Computed properties of Mn2Au3Al (P4mm)

The starting structure is a calculated one from the Open Quantum Materials Database.

We optimised the atoms and lattice with plane-wave PBEsol in GPAW, keeping the symmetry. We then ran r2SCAN (Quantum ESPRESSO) and mBEEF (VASP) on the result. For comparison we relaxed it with the machine-learned potential PET-OMat-S.

Computing times, on virtual CPUs of a shared Intel Xeon server
Method | k-points | One run
PBEsol (GPAW) | 11×11×4 | 93 s on 4 CPUs
r2SCAN (Quantum ESPRESSO) | 11×11×4 | not given
mBEEF (VASP) | 11×11×4 | not given
PET-OMat-S | n/a | under 1 s on 1 CPU
PBEsol+DMFT (w2dynamics) | 14×14×6 | not given
One run is the wall time to compute the 6-atom cell from scratch, at fixed geometry with those k-points, plus any analysis of its bands, orbitals and charges, which differs between methods. DMFT's k-points and times are for primitive cells, which can have fewer atoms, and one run covers its bands and all the iterations of its loop.

The formation energy's elemental references include antiferromagnetic fcc Mn. mBEEF is a meta-GGA that was fitted to molecules, solids and adsorption together. The density of states is a broadened average over interpolated bands, and can be 20% or more from the value at the Fermi level itself. Bulk Mn2Au3Al was computed with parallel spins. At its relaxed geometry under PBEsol, one antiparallel start ends about 40 meV per magnetic atom higher, and no other order was tried.

Formation energy (eV/atom): PBEsol gives −0.072, PET-OMat-S gives −0.170
Spin moment per atom (μB): PBEsol gives 1.34, r2SCAN gives 1.45, mBEEF gives 1.44
Volume per atom (Å³): PBEsol gives 15.92, PET-OMat-S gives 16.49
Bulk modulus (GPa): PET-OMat-S gives 107
Density of states at E_F (states/eV per atom): PBEsol gives 0.58, r2SCAN gives 0.25, mBEEF gives 0.27

It has no band gap in PBEsol. Dynamical mean-field theory (PBEsol+DMFT in w2dynamics; U = 6 eV and J = 0.76 eV on Mn d) describes the paramagnet at 600 K. Such results depend on U and J. The paramagnet is a bad metal, in which d electrons of Mn scatter too strongly to form quasiparticles, so it has no mass enhancement. It has unscreened d moments of up to 3.8 μB.

At 0 K, PET-OMat-S finds it unstable, with imaginary vibration in a supercell of 24 atoms (down to 31i cm⁻¹).

The crystal is tetragonal, P4mm (No. 99), with a = 3.379 Å, c = 8.366 Å. Its sites are Al 1b (1/2, 1/2, 0.830); Mn 1a (0, 0, 0.001), 1b (1/2, 1/2, 0.490); Au 1a (0, 0, 0.336), 1a (0, 0, 0.677), 1b (1/2, 1/2, 0.147).